Crystal record: NpSe2 (P4/nmm)

NpSe2 was derived from NpTe2 (P4/nmm) by replacing Te by Se.

Method
Structure relaxed by PBEsol in the program VASP. Also run on that structure: the hybrid HSE06 (our DFT code).

Computing times, on virtual CPUs of a shared AMD EPYC server
Method | k-points | One run
PBEsol (VASP) | 9×9×5 | not given
r2SCAN+SOC (VASP) | 9×9×5 | not given
r2SCAN (our DFT code) | 9×9×5 | 2 min on 1 CPU
mBEEF (VASP) | 9×9×5 | not given
HISS (our DFT code) | 5×5×3 | 2.3 min on 4 CPUs
HSE06 (our DFT code) | 7×7×4 | 3.6 min on 12 CPUs
One run is the wall time to compute the 6-atom cell from scratch, at fixed geometry with those k-points, plus any analysis of its bands, orbitals and charges, which differs between methods.

In compounds of U, Np and Pu the orbital moment opposes the spin and is usually the larger, so a spin moment doesn't compare with a measured moment. Several 5f metals to which DFT gives moments, such as δ-Pu and UAl2, really have no magnetic order. Spin-orbit coupling is strong in a 5f shell, and a method leaves it out unless its name or settings say otherwise. Spin-orbit coupling splits 5f bands by about 1 eV, so the gaps, masses and densities of states of a method without it are rough. PBEsol: Without a Hubbard U, the 5f levels lie too near the Fermi level, and PBEsol's volumes for magnetic 5f compounds are typically 4 to 5% below the measured ones. HSE06: A partly filled 5f shell can settle in one of several states, which need not be the lowest, nor the same in every cell. HSE06 tends to make a metal's bands too wide and its moments too large, so a GGA is often nearer to measurement. The density of states is a broadened average over interpolated bands, and can be 20% or more from the value at the Fermi level itself. Bulk NpSe2 was computed with parallel spins. At its relaxed geometry under PBEsol, one antiparallel start ends about 110 meV per magnetic atom higher, and no other order was tried.

Structure
Tetragonal, P4/nmm (No. 129, origin choice 1), with a = 4.038 Å, c = 7.949 Å
Se 2c (0, 1/2, 0.360), 2a (0, 0, 0)
Np 2c (1/2, 0, 0.272)

Stability
At 0 K, the machine-learned potential MACE-MPA-0 finds no imaginary vibration in a supercell of 24 atoms.

Properties
Formation energy (eV/atom): PBEsol gives −0.933
Spin moment per atom (μB): PBEsol gives 1.27, HSE06 gives 1.31
Volume per atom (Å³): PBEsol gives 21.60
Density of states at E_F (states/eV per atom): PBEsol gives 2.17, HSE06 gives 0.18

It has no band gap in PBEsol, and the states at the Fermi level are mainly Np f. It has none in HSE06 either. r2SCAN in our DFT code disagrees on the formation energy, giving −1.622 eV/atom. The machine-learned potential MACE-MPA-0 disagrees on the volume per atom, giving 23.16 Å³.